Relaxed structures: Pd3Sn

In Pd3Sn, one Pd atom in 24 was replaced by Ta or Ir. All runs used one cell of 32 atoms, in which the atoms and the lattice relaxed.

Pd3Sn (Pm-3m), relaxed in GAM (VASP):
{"group": "Pm-3m", "cell": {"a": 4.07}, "sites": [["Pd", "3c", 0, 0.5, 0.5], ["Sn", "1a", 0, 0, 0]]}

Ta substituting for Pd in Pd3Sn (Pm-3m), 1 in 24, relaxed in r2SCAN (our DFT code):
{"group": "P4/mmm", "cell": {"a": 8.057, "c": 7.965}, "sites": [["Pd", "1b", 0, 0, 0.5], ["Pd", "1c", 0.5, 0.5, 0], ["Pd", "1d", 0.5, 0.5, 0.5], ["Pd", "2e", 0, 0.5, 0.5], ["Pd", "2f", 0, 0.5, 0], ["Pd", "8s", 0, 0.2468, 0.2417], ["Pd", "8t", 0.2483, 0.5, 0.2541], ["Sn", "4j", 0.2609, 0.2609, 0], ["Sn", "4k", 0.2479, 0.2479, 0.5], ["Ta", "1a", 0, 0, 0]]}

Ta substituting for Pd in Pd3Sn (Pm-3m), 1 in 24, relaxed in PBEsol (our DFT code):
{"group": "P4/mmm", "cell": {"a": 8.0, "c": 7.915}, "sites": [["Pd", "1b", 0, 0, 0.5], ["Pd", "1c", 0.5, 0.5, 0], ["Pd", "1d", 0.5, 0.5, 0.5], ["Pd", "2e", 0, 0.5, 0.5], ["Pd", "2f", 0, 0.5, 0], ["Pd", "8s", 0, 0.2474, 0.2428], ["Pd", "8t", 0.2484, 0.5, 0.2539], ["Sn", "4j", 0.2604, 0.2604, 0], ["Sn", "4k", 0.248, 0.248, 0.5], ["Ta", "1a", 0, 0, 0]]}

Ta substituting for Pd in Pd3Sn (Pm-3m), 1 in 24, relaxed in GAM (VASP):
{"group": "P4/mmm", "cell": {"a": 8.186, "c": 8.092}, "sites": [["Pd", "1b", 0, 0, 0.5], ["Pd", "1c", 0.5, 0.5, 0], ["Pd", "1d", 0.5, 0.5, 0.5], ["Pd", "2e", 0, 0.5, 0.5], ["Pd", "2f", 0, 0.5, 0], ["Pd", "8s", 0, 0.2471, 0.2435], ["Pd", "8t", 0.2487, 0.5, 0.2532], ["Sn", "4j", 0.2586, 0.2586, 0], ["Sn", "4k", 0.2481, 0.2481, 0.5], ["Ta", "1a", 0, 0, 0]]}

Ir substituting for Pd in Pd3Sn (Pm-3m), 1 in 24, relaxed in r2SCAN (our DFT code):
{"group": "P4/mmm", "cell": {"a": 7.981, "c": 8.038}, "sites": [["Ir", "1a", 0, 0, 0], ["Pd", "1b", 0, 0, 0.5], ["Pd", "1c", 0.5, 0.5, 0], ["Pd", "1d", 0.5, 0.5, 0.5], ["Pd", "2e", 0, 0.5, 0.5], ["Pd", "2f", 0, 0.5, 0], ["Pd", "8s", 0, 0.2491, 0.2513], ["Pd", "8t", 0.2497, 0.5, 0.249], ["Sn", "4j", 0.2472, 0.2472, 0], ["Sn", "4k", 0.251, 0.251, 0.5]]}

Ir substituting for Pd in Pd3Sn (Pm-3m), 1 in 24, relaxed in PBEsol (our DFT code):
{"group": "P4/mmm", "cell": {"a": 7.925, "c": 7.987}, "sites": [["Ir", "1a", 0, 0, 0], ["Pd", "1b", 0, 0, 0.5], ["Pd", "1c", 0.5, 0.5, 0], ["Pd", "1d", 0.5, 0.5, 0.5], ["Pd", "2e", 0, 0.5, 0.5], ["Pd", "2f", 0, 0.5, 0], ["Pd", "8s", 0, 0.2492, 0.2511], ["Pd", "8t", 0.2497, 0.5, 0.2493], ["Sn", "4j", 0.248, 0.248, 0], ["Sn", "4k", 0.2508, 0.2508, 0.5]]}

Ir substituting for Pd in Pd3Sn (Pm-3m), 1 in 24, relaxed in GAM (VASP):
{"group": "P4/mmm", "cell": {"a": 8.107, "c": 8.176}, "sites": [["Ir", "1a", 0, 0, 0], ["Pd", "1b", 0, 0, 0.5], ["Pd", "1c", 0.5, 0.5, 0], ["Pd", "1d", 0.5, 0.5, 0.5], ["Pd", "2e", 0, 0.5, 0.5], ["Pd", "2f", 0, 0.5, 0], ["Pd", "8s", 0, 0.2489, 0.251], ["Pd", "8t", 0.2496, 0.5, 0.2491], ["Sn", "4j", 0.2468, 0.2468, 0], ["Sn", "4k", 0.2509, 0.2509, 0.5]]}
